Relaxed structures: SrPbTi2O6

In SrPbTi2O6, every Sr atom was replaced by Ca or Ba. Each began in the structure of SrPbTi2O6, and the atoms and the lattice relaxed within its symmetry.

SrPbTi2O6 (P4mm), relaxed in PBEsol (VASP):
{"group": "P4mm", "cell": {"a": 5.509, "c": 3.985}, "sites": [["O", "2c", 0, 0.5, 0.9788], ["O", "4d", 0.2471, 0.2471, 0.4848], ["Pb", "1b", 0.5, 0.5, 0.9038], ["Sr", "1a", 0, 0, 0.9428], ["Ti", "2c", 0, 0.5, 0.438]]}

CaPbTi2O6 (P4mm), relaxed in PBEsol (VASP):
{"group": "P4mm", "cell": {"a": 5.448, "c": 4.063}, "sites": [["Ca", "1a", 0, 0, 0.8683], ["O", "2c", 0, 0.5, 0.9887], ["O", "4d", 0.2463, 0.2463, 0.5032], ["Pb", "1b", 0.5, 0.5, 0.9002], ["Ti", "2c", 0, 0.5, 0.4304]]}

BaPbTi2O6 (P4mm), relaxed in PBEsol (VASP):
{"group": "P4mm", "cell": {"a": 5.559, "c": 4.099}, "sites": [["Ba", "1a", 0, 0, 0.9556], ["O", "2c", 0, 0.5, 0.9897], ["O", "4d", 0.2506, 0.2506, 0.4858], ["Pb", "1b", 0.5, 0.5, 0.88], ["Ti", "2c", 0, 0.5, 0.4308]]}

BaPbTi2O6 (P4mm), held on the lattice of SrPbTi2O6, relaxed in PBEsol (VASP):
{"group": "P4mm", "cell": {"a": 5.509, "c": 3.985}, "sites": [["Ba", "1a", 0, 0, 0.9594], ["O", "2c", 0, 0.5, 0.9771], ["O", "4d", 0.2512, 0.2512, 0.4788], ["Pb", "1b", 0.5, 0.5, 0.911], ["Ti", "2c", 0, 0.5, 0.4399]]}
